Relaxed structures: LiScS2

Films of LiScS2 with (11-20) faces were cut to different thicknesses. Each has the bulk's composition, and bare surfaces. Indices refer to the conventional cell of the ordered crystal (R-3m). On the cubic axes of the simpler crystal in which Li and Sc aren't told apart, (11-20) is of the type {110}. The in-plane lattice was held at the bulk's, and all atoms relaxed.

LiScS2 (R-3m), relaxed in PBE (GPAW):
{"group": "R-3m", "cell": {"a": 3.692, "c": 18.257}, "sites": [["Li", "3a", 0, 0, 0], ["S", "6c", 0, 0, 0.2467], ["Sc", "3b", 0, 0, 0.5]]}

The (11-20) surface of LiScS2 (R-3m), 3.7 Å film, relaxed in PBE (GPAW):
8
Lattice="6.4481 0.0016 0 -2.1155 6.0347 0 0 0 14.8475" pbc="T T F"
S 1.239 1.35 6.351
S 3.094 4.687 6.351
Sc 3.224 0.001 7.027
Li -1.058 3.017 6.955
Sc 2.166 3.018 7.821
Li 0 0 7.892
S 4.151 1.669 8.496
S 0.181 4.367 8.496

The (11-20) surface of LiScS2 (R-3m), 5.5 Å film, relaxed in PBE (GPAW):
12
Lattice="6.4481 0.0016 0 -2.1155 6.0347 0 0 0 16.695" pbc="T T F"
S 1.285 1.454 6.445
S 3.048 4.582 6.445
Sc 3.224 0.001 6.695
Li -1.058 3.017 6.701
Li 0 0 8.348
S 4.312 1.536 8.348
Sc 2.166 3.018 8.348
S 0.021 4.5 8.348
Sc 3.224 0.001 10
Li -1.058 3.017 9.994
S 1.285 1.454 10.25
S 3.048 4.582 10.25

The (11-20) surface of LiScS2 (R-3m), 7.4 Å film, relaxed in PBE (GPAW):
16
Lattice="6.4481 0.0016 0 -2.1155 6.0347 0 0 0 18.5425" pbc="T T F"
S 1.265 1.44 6.389
S 3.068 4.596 6.389
Sc 3.224 0.001 6.822
Li -1.058 3.017 6.848
Li 0 0 8.002
Sc 2.166 3.018 8.091
S 4.266 1.526 8.401
S 0.067 4.511 8.401
S 1.125 1.493 10.142
S 3.208 4.543 10.142
Sc 3.224 0.001 10.451
Li -1.058 3.017 10.54
Li 0 0 11.695
Sc 2.166 3.018 11.721
S 4.126 1.579 12.153
S 0.207 4.457 12.153
